Relaxed structures: GeSiO4

In GeSiO4, a fraction x of the Ge atoms was replaced by Sn. Every composition used one cell of 12 atoms with 2 of these sites, and the atoms and the lattice relaxed.

SnGeSi2O8 (P1), relaxed in PBEsol (VASP):
12
Lattice="4.5536 -2.609 -0.0752 4.5249 2.5588 -0.0844 -0.1476 -0.015 8.6994" pbc="T T T"
O 2.149 -1.226 0.283
Si 3 0.153 0.403
O 3.097 0.597 1.964
Sn 3.002 -0.185 3.729
O 6.11 1.034 3.678
O 4.574 -1.129 4.418
Ge 5.999 -0.221 4.906
O 2.794 1.278 5.003
O 5.913 0.564 6.462
Si 5.864 0.118 8.03
O 6.678 -1.269 8.219
O 4.331 -0.113 8.493

SnSiO4 (C2), relaxed in PBEsol (VASP):
{"group": "C2", "cell": {"a": 9.061, "b": 5.228, "c": 9.078, "beta": 91.74}, "sites": [["O", "2a", 0, 0.4994, 0], ["O", "2b", 0, 0.2565, 0.5], ["O", "4c", 0.1624, 0.6248, 0.7707], ["O", "4c", 0.1688, 0.7188, 0.4253], ["O", "4c", 0.2434, 0.7768, 0.0355], ["Si", "4c", 0.1659, 0.5434, 0.9438], ["Sn", "4c", 0.1667, 0.4583, 0.5804]]}
